Relaxed structures: TeSO4

Hydrostatic pressure was applied to TeSO4. The atoms and the lattice relaxed at each pressure.

TeSO4 (C2/c), unstable to distortion according to a learned potential, relaxed in rev-vdW-DF2 (VASP):
{"group": "C2/c", "cell": {"a": 7.685, "b": 11.94, "c": 5.297, "beta": 113.17}, "sites": [["O", "8f", 0.0844, 0.3325, 0.0009], ["O", "8f", 0.1588, 0.0359, 0.1681], ["S", "4e", 0, 0.3987, 0.75], ["Te", "4e", 0, 0.0722, 0.75]]}

TeSO4 (C2/c), unstable to distortion according to a learned potential, relaxed in r2SCAN+D3(BJ) (VASP):
{"group": "C2/c", "cell": {"a": 7.746, "b": 12.05, "c": 5.227, "beta": 113.66}, "sites": [["O", "8f", 0.0902, 0.3346, 0.002], ["O", "8f", 0.1563, 0.0344, 0.1697], ["S", "4e", 0, 0.3989, 0.75], ["Te", "4e", 0, 0.0706, 0.75]]}

TeSO4 (C2/c), at 2 GPa, relaxed in HSE06+D3 (VASP):
{"group": "C2/c", "cell": {"a": 7.504, "b": 11.547, "c": 5.164, "beta": 112.74}, "sites": [["O", "8f", 0.0786, 0.3321, 0.0026], ["O", "8f", 0.1583, 0.0359, 0.1658], ["S", "4e", 0, 0.3987, 0.75], ["Te", "4e", 0, 0.0737, 0.75]]}

TeSO4 (C2/c), at 2 GPa, relaxed in rev-vdW-DF2 (VASP):
{"group": "C2/c", "cell": {"a": 7.389, "b": 11.193, "c": 5.229, "beta": 114.17}, "sites": [["O", "8f", 0.0819, 0.333, 0.0062], ["O", "8f", 0.1629, 0.0409, 0.178], ["S", "4e", 0, 0.4053, 0.75], ["Te", "4e", 0, 0.0794, 0.75]]}

TeSO4 (C2/c), at 2 GPa, relaxed in r2SCAN+D3(BJ) (VASP):
{"group": "C2/c", "cell": {"a": 7.45, "b": 11.303, "c": 5.166, "beta": 114.23}, "sites": [["O", "8f", 0.0848, 0.3343, 0.0071], ["O", "8f", 0.1605, 0.0387, 0.177], ["S", "4e", 0, 0.404, 0.75], ["Te", "4e", 0, 0.0772, 0.75]]}

TeSO4 (C2/c), at 4 GPa, relaxed in HSE06+D3 (VASP):
{"group": "C2/c", "cell": {"a": 7.296, "b": 11.087, "c": 5.114, "beta": 113.67}, "sites": [["O", "8f", 0.0788, 0.333, 0.0066], ["O", "8f", 0.1616, 0.0391, 0.1741], ["S", "4e", 0, 0.4035, 0.75], ["Te", "4e", 0, 0.0784, 0.75]]}

TeSO4 (C2/c), at 4 GPa, relaxed in rev-vdW-DF2 (VASP):
{"group": "C2/c", "cell": {"a": 7.183, "b": 10.831, "c": 5.165, "beta": 114.91}, "sites": [["O", "8f", 0.0827, 0.3332, 0.0104], ["O", "8f", 0.1656, 0.0447, 0.1869], ["S", "4e", 0, 0.4095, 0.75], ["Te", "4e", 0, 0.0843, 0.75]]}

TeSO4 (C2/c), at 4 GPa, relaxed in r2SCAN+D3(BJ) (VASP):
{"group": "C2/c", "cell": {"a": 7.253, "b": 10.939, "c": 5.111, "beta": 114.75}, "sites": [["O", "8f", 0.084, 0.3342, 0.0108], ["O", "8f", 0.1631, 0.0419, 0.1838], ["S", "4e", 0, 0.4074, 0.75], ["Te", "4e", 0, 0.0814, 0.75]]}

TeSO4 (C2/c), at 8 GPa, relaxed in HSE06+D3 (VASP):
{"group": "C2/c", "cell": {"a": 6.982, "b": 10.581, "c": 5.022, "beta": 114.75}, "sites": [["O", "8f", 0.0806, 0.3338, 0.0126], ["O", "8f", 0.166, 0.0446, 0.187], ["S", "4e", 0, 0.4098, 0.75], ["Te", "4e", 0, 0.0851, 0.75]]}

TeSO4 (C2/c), at 8 GPa, relaxed in rev-vdW-DF2 (VASP):
{"group": "C2/c", "cell": {"a": 6.85, "b": 10.424, "c": 5.037, "beta": 115.69}, "sites": [["O", "8f", 0.0851, 0.3331, 0.0176], ["O", "8f", 0.17, 0.0513, 0.2028], ["S", "4e", 0, 0.4154, 0.75], ["Te", "4e", 0, 0.0919, 0.75]]}

TeSO4 (C2/c), at 8 GPa, relaxed in r2SCAN+D3(BJ) (VASP):
{"group": "C2/c", "cell": {"a": 6.951, "b": 10.525, "c": 5.007, "beta": 115.32}, "sites": [["O", "8f", 0.0842, 0.3339, 0.0166], ["O", "8f", 0.1671, 0.0471, 0.1956], ["S", "4e", 0, 0.4122, 0.75], ["Te", "4e", 0, 0.0877, 0.75]]}
